Relaxed structures: CoAl4

In CoAl4, every Co atom was replaced by Ti or Ni. Each began in the structure of CoAl4, and the atoms and the lattice relaxed within its symmetry.

CoAl4 (R-3m), spin-polarized, relaxed in PBE (VASP):
{"group": "R-3m", "cell": {"a": 2.827, "c": 32.095}, "sites": [["Al", "6c", 0, 0, 0.2027], ["Al", "6c", 0, 0, 0.3903], ["Co", "3a", 0, 0, 0]]}

TiAl4 (R-3m), relaxed in PBE (VASP):
{"group": "R-3m", "cell": {"a": 2.932, "c": 33.645}, "sites": [["Al", "6c", 0, 0, 0.1996], ["Al", "6c", 0, 0, 0.3996], ["Ti", "3a", 0, 0, 0]]}

NiAl4 (R-3m), relaxed in PBE (VASP):
{"group": "R-3m", "cell": {"a": 2.837, "c": 32.155}, "sites": [["Al", "6c", 0, 0, 0.2026], ["Al", "6c", 0, 0, 0.3911], ["Ni", "3a", 0, 0, 0]]}

TiAl4 (R-3m), held on the lattice of CoAl4, relaxed in PBE (VASP):
{"group": "R-3m", "cell": {"a": 2.827, "c": 32.091}, "sites": [["Al", "6c", 0, 0, 0.1995], ["Al", "6c", 0, 0, 0.4004], ["Ti", "3a", 0, 0, 0]]}
